Relaxed structures: MgCuSn

Superlattices of MgCuSn and MgCuSb were built with (110) interfaces. Each has n planes of Sn and then n of Sb, and n was varied. Each stands free: its atoms and lattice relaxed, so the two kinds of layer share one in-plane lattice. The two pure crystals are given unstrained, in the same structure.

Mg2Cu2SnSb (P-4m2), 1 + 1 superlattice, relaxed in PBEsol (VASP):
{"group": "P-4m2", "cell": {"a": 4.335, "c": 6.191}, "sites": [["Cu", "2g", 0, 0.5, 0.25], ["Mg", "1b", 0.5, 0.5, 0], ["Mg", "1d", 0, 0, 0.5], ["Sb", "1a", 0, 0, 0], ["Sn", "1c", 0.5, 0.5, 0.5]]}

Mg2Cu2SnSb (P-4m2), 1 + 1 superlattice, relaxed in SCAN (GPAW):
{"group": "P-4m2", "cell": {"a": 4.327, "c": 6.174}, "sites": [["Cu", "2g", 0, 0.5, 0.249], ["Mg", "1b", 0.5, 0.5, 0], ["Mg", "1d", 0, 0, 0.5], ["Sb", "1a", 0, 0, 0], ["Sn", "1c", 0.5, 0.5, 0.5]]}

Mg2Cu2SnSb (Pmn21), 2 + 2 superlattice, relaxed in PBEsol (VASP):
{"group": "Pmn2_1", "cell": {"a": 4.334, "b": 8.728, "c": 6.154}, "sites": [["Cu", "2a", 0, 0.3741, 0.0039], ["Cu", "2a", 0, 0.8753, 0.9964], ["Mg", "2a", 0, 0.1302, 0.7485], ["Mg", "2a", 0, 0.6197, 0.7527], ["Sb", "2a", 0, 0.1234, 0.2474], ["Sn", "2a", 0, 0.6257, 0.2511]]}

MgCuSb (F-43m), relaxed in SCAN (GPAW):
{"group": "F-43m", "cell": {"a": 6.149}, "sites": [["Cu", "4a", 0, 0, 0], ["Mg", "4d", 0.25, 0.25, 0.75], ["Sb", "4c", 0.25, 0.25, 0.25]]}
